Relaxed structures: GeSiCSn

In GeSiCSn, every Ge atom was replaced by Ti, V, Hf or Pb. Each began in the structure of GeSiCSn, and the atoms and the lattice relaxed within its symmetry.

TiSiCSn (P3m1), spin-polarized, unstable to distortion according to a learned potential, relaxed in PBE (VASP):
{"group": "P3m1", "cell": {"a": 3.314, "c": 7.562}, "sites": [["C", "1b", "1/3", "2/3", 0.8342], ["Si", "1b", "1/3", "2/3", 0.5978], ["Sn", "1c", "2/3", "1/3", 0.9683], ["Ti", "1c", "2/3", "1/3", 0.3497]]}

VSiCSn (P3m1), spin-polarized, unstable to distortion according to a learned potential, relaxed in PBE (VASP):
{"group": "P3m1", "cell": {"a": 3.379, "c": 7.262}, "sites": [["C", "1b", "1/3", "2/3", 0.8345], ["Si", "1b", "1/3", "2/3", 0.5869], ["Sn", "1c", "2/3", "1/3", 0.9692], ["V", "1c", "2/3", "1/3", 0.3595]]}

HfSiCSn (P3m1), unstable to distortion according to a learned potential, relaxed in PBE (VASP):
{"group": "P3m1", "cell": {"a": 3.348, "c": 7.832}, "sites": [["C", "1b", "1/3", "2/3", 0.835], ["Hf", "1c", "2/3", "1/3", 0.3466], ["Si", "1b", "1/3", "2/3", 0.6066], ["Sn", "1c", "2/3", "1/3", 0.9618]]}

PbSiCSn (P3m1), unstable to distortion according to a learned potential, relaxed in PBE (VASP):
{"group": "P3m1", "cell": {"a": 3.485, "c": 8.631}, "sites": [["C", "1b", "1/3", "2/3", 0.8429], ["Pb", "1c", "2/3", "1/3", 0.3221], ["Si", "1b", "1/3", "2/3", 0.6349], ["Sn", "1c", "2/3", "1/3", 0.9502]]}

PbSiCSn (P3m1), held on the lattice of GeSiCSn, relaxed in PBE (VASP):
{"group": "P3m1", "cell": {"a": 3.748, "c": 6.237}, "sites": [["C", "1b", "1/3", "2/3", 0.8654], ["Pb", "1c", "2/3", "1/3", 0.3724], ["Si", "1b", "1/3", "2/3", 0.5715], ["Sn", "1c", "2/3", "1/3", 0.9406]]}
